Relaxed structures: Pt3Cu

Films of Pt3Cu with (110) faces were cut to different thicknesses. Each has the bulk's composition, and bare surfaces. Indices refer to the conventional cell of the ordered crystal (P4/mmm). On the cubic axes of the simpler crystal in which Cu and Pt aren't told apart, (110) is of the type {100}. The in-plane lattice was held at the bulk's, and all atoms relaxed.

Pt3Cu (P4/mmm), relaxed in r2SCAN:
{"group": "P4/mmm", "cell": {"a": 2.738, "c": 7.677}, "sites": [["Cu", "1b", 0, 0, 0.5], ["Pt", "1a", 0, 0, 0], ["Pt", "2h", 0.5, 0.5, 0.2652]]}

Pt3Cu (P4/mmm), relaxed in PBEsol:
{"group": "P4/mmm", "cell": {"a": 2.73, "c": 7.598}, "sites": [["Cu", "1b", 0, 0, 0.5], ["Pt", "1a", 0, 0, 0], ["Pt", "2h", 0.5, 0.5, 0.2645]]}

The (110) surface of Pt3Cu (P4/mmm), 3.9 Å film, relaxed in r2SCAN:
8
Lattice="7.6768 0 0 0 3.8727 0 0 0 14.9332" pbc="T T F"
Pt 1.955 0 6.544
Pt 5.722 0 6.544
Pt 0 1.936 6.505
Cu 3.838 1.936 6.592
Cu 3.838 0 8.342
Pt 0 0 8.428
Pt 1.955 1.936 8.389
Pt 5.722 1.936 8.389

The (110) surface of Pt3Cu (P4/mmm), 3.9 Å film, relaxed in PBEsol:
8
Lattice="7.5979 0 0 0 3.8606 0 0 0 14.9332" pbc="T T F"
Pt 1.936 0 6.547
Pt 5.662 0 6.547
Pt 0 1.93 6.509
Cu 3.799 1.93 6.589
Cu 3.799 0 8.344
Pt 0 0 8.424
Pt 1.936 1.93 8.387
Pt 5.662 1.93 8.387

The (110) surface of Pt3Cu (P4/mmm), 5.8 Å film, relaxed in r2SCAN:
12
Lattice="7.6768 0 0 0 3.8727 0 0 0 16.8663" pbc="T T F"
Cu 3.838 1.936 6.483
Pt 2.011 0 6.558
Pt 5.666 0 6.558
Pt 0 1.936 6.58
Pt 0 0 8.433
Cu 3.838 0 8.433
Pt 2.091 1.936 8.433
Pt 5.586 1.936 8.433
Pt 2.011 0 10.308
Pt 5.666 0 10.308
Pt 0 1.936 10.286
Cu 3.838 1.936 10.384

The (110) surface of Pt3Cu (P4/mmm), 5.8 Å film, relaxed in PBEsol:
12
Lattice="7.5979 0 0 0 3.8606 0 0 0 16.8663" pbc="T T F"
Cu 3.799 1.93 6.497
Pt 1.985 0 6.563
Pt 5.613 0 6.563
Pt 0 1.93 6.577
Pt 0 0 8.433
Cu 3.799 0 8.433
Pt 2.051 1.93 8.433
Pt 5.547 1.93 8.433
Pt 1.985 0 10.304
Pt 5.613 0 10.304
Pt 0 1.93 10.289
Cu 3.799 1.93 10.369

The (110) surface of Pt3Cu (P4/mmm), 7.7 Å film, relaxed in r2SCAN:
16
Lattice="7.6768 0 0 0 3.8727 0 0 0 18.7995" pbc="T T F"
Pt 0 1.936 6.536
Pt 1.983 0 6.562
Pt 5.694 0 6.562
Cu 3.838 1.936 6.553
Cu 3.838 0 8.412
Pt 2.051 1.936 8.447
Pt 5.625 1.936 8.447
Pt 0 0 8.455
Pt 0 1.936 10.345
Pt 2.051 0 10.353
Pt 5.625 0 10.353
Cu 3.838 1.936 10.387
Cu 3.838 0 12.246
Pt 1.983 1.936 12.237
Pt 5.694 1.936 12.237
Pt 0 0 12.264

The (110) surface of Pt3Cu (P4/mmm), 7.7 Å film, relaxed in PBEsol:
16
Lattice="7.5979 0 0 0 3.8606 0 0 0 18.7995" pbc="T T F"
Pt 0 1.93 6.543
Pt 1.963 0 6.571
Pt 5.635 0 6.571
Cu 3.799 1.93 6.558
Cu 3.799 0 8.422
Pt 2.021 1.93 8.446
Pt 5.577 1.93 8.446
Pt 0 0 8.454
Pt 0 1.93 10.345
Pt 2.021 0 10.353
Pt 5.577 0 10.353
Cu 3.799 1.93 10.377
Cu 3.799 0 12.242
Pt 1.963 1.93 12.229
Pt 5.635 1.93 12.229
Pt 0 0 12.257

The (110) surface of Pt3Cu (P4/mmm), 9.7 Å film, relaxed in r2SCAN:
20
Lattice="7.6768 0 0 0 3.8727 0 0 0 20.7327" pbc="T T F"
Pt 0 1.936 6.528
Cu 3.838 1.936 6.537
Pt 1.985 0 6.557
Pt 5.692 0 6.557
Pt 0 0 8.445
Cu 3.838 0 8.431
Pt 2.056 1.936 8.443
Pt 5.62 1.936 8.443
Pt 2.019 0 10.366
Pt 5.658 0 10.366
Pt 0 1.936 10.366
Cu 3.838 1.936 10.366
Pt 0 0 12.288
Cu 3.838 0 12.302
Pt 2.056 1.936 12.29
Pt 5.62 1.936 12.29
Pt 1.985 0 14.175
Pt 5.692 0 14.175
Pt 0 1.936 14.205
Cu 3.838 1.936 14.196

The (110) surface of Pt3Cu (P4/mmm), 9.7 Å film, relaxed in PBEsol:
20
Lattice="7.5979 0 0 0 3.8606 0 0 0 20.7327" pbc="T T F"
Pt 0 1.93 6.542
Cu 3.799 1.93 6.547
Pt 1.966 0 6.571
Pt 5.632 0 6.571
Pt 0 0 8.45
Cu 3.799 0 8.438
Pt 2.024 1.93 8.448
Pt 5.574 1.93 8.448
Pt 1.999 0 10.366
Pt 5.599 0 10.366
Pt 0 1.93 10.366
Cu 3.799 1.93 10.366
Pt 0 0 12.283
Cu 3.799 0 12.295
Pt 2.024 1.93 12.285
Pt 5.574 1.93 12.285
Pt 1.966 0 14.161
Pt 5.632 0 14.161
Pt 0 1.93 14.191
Cu 3.799 1.93 14.185
